Crystal record: WTi2RuN4 (P3m1)

This crystal was modelled from WMo2RuN4 (P3m1; itself made from MoN by substitution) by replacing Mo by Ti.

We optimised the atoms and lattice with plane-wave PBEsol in VASP, keeping the symmetry. For comparison we relaxed it with the machine-learned potential PET-OMat-S.

Computing times, on virtual CPUs of a shared server
Method | k-points | Work | Runs | Total CPU time
PBEsol (VASP) | 16×16×4 | 6 cells of 8 atoms, relaxed | 49 | 4.1 h
PET-OMat-S | n/a | 6 cells of 8 atoms, relaxed, some with phonons | 200 | 0.7 min
This crystal was computed as one of a series. A total includes any relaxation, mostly from another method's geometry, and further runs for band edges, spin states, other properties or references, whose cells and meshes can differ.

A machine-learned potential finds that this structure, once disturbed, distorts and gains at least 77 meV per atom. The density of states is a broadened average over interpolated bands, and can be 20% or more from the value at the Fermi level itself. A review of the runs doubts the density of states, as the average over energy may be far from the value at the Fermi level itself, and can even change the other way.

The crystal is trigonal (P3m1). Its primitive cell in POSCAR format:
WTi2RuN4
1.0
2.8661 0 0
-1.4331 2.4821 0
0 0 10.9688
N Ti Ru W
4 2 1 1
Direct
0.3333 0.6667 0.3706
0.6667 0.3333 0.6276
0.6667 0.3333 0.8969
0.3333 0.6667 0.1224
0 0 0.2429
0 0 0.9972
0 0 0.746
0 0 0.4963

At 0 K, PET-OMat-S finds it unstable, with imaginary vibration at the zone centre (down to 110i cm⁻¹).

Property | Method and value
Formation energy (eV/atom) | PBEsol gives −0.764, PET-OMat-S gives −0.633
Volume per atom (Å³) | PBEsol gives 9.75, PET-OMat-S gives 10.26
Density of states at E_F (states/eV per atom) | PBEsol gives 0.62

It has no band gap in PBEsol, and the states at the Fermi level are mainly Ru d and Ti d. Local-orbital PBEsol in the program SIESTA disagrees on the formation energy, giving −1.006 eV/atom.